Relaxed structures: KMnS2

Films of KMnS2 with (001) faces were cut to different thicknesses. Each has the bulk's composition, and bare surfaces. Indices refer to the conventional cell of the ordered crystal (C2/c). The in-plane lattice was held at the bulk's, and all atoms relaxed.

KMnS2 (C2/c), spin-polarized, relaxed in PBE (GPAW):
{"group": "C2/c", "cell": {"a": 7.116, "b": 11.465, "c": 5.248, "beta": 111.93}, "sites": [["K", "4e", 0, 0.3564, 0.75], ["Mn", "4e", 0, 0.0014, 0.25], ["S", "8f", 0.1902, 0.1066, 0.5993]]}

The (001) surface of KMnS2 (C2/c), 4.9 Å film, spin-polarized, relaxed in PBE (GPAW):
8
Lattice="6.7482 0.0057 0 -3.0041 6.0426 0 0 0 16.9067" pbc="T T F"
S 4.526 3.954 6.662
K 0.998 4.637 6.926
S 1.963 1.527 7.658
Mn -2.346 5.764 7.729
S 5.812 0.138 9.249
Mn 0.369 1.938 9.178
K 3.773 3.07 9.98
S 0.244 3.753 10.245

The (001) surface of KMnS2 (C2/c), 12.2 Å film, spin-polarized, relaxed in PBE (GPAW):
20
Lattice="6.7482 0.0057 0 -3.0041 6.0426 0 0 0 24.2037" pbc="T T F"
S 4.088 4.165 6.368
K 0.697 4.258 6.962
Mn -2.724 5.985 7.435
S 2.023 1.149 7.924
S 5.548 0.305 9.005
K 3.974 3.212 9.555
Mn 0.682 1.234 9.663
S 0.472 3.278 10.372
S 1.393 0.09 11.375
Mn 1.182 2.136 12.102
K 1.743 5.972 12.102
S 3.108 2.86 12.828
S -0.156 2.263 13.832
Mn 1.767 2.987 14.54
K -1.539 5.201 14.648
S 1.764 5.089 15.198
S 2.441 1.824 16.28
Mn 2.744 3.922 16.769
K 5.815 1.63 17.242
S 4.407 4.68 17.836
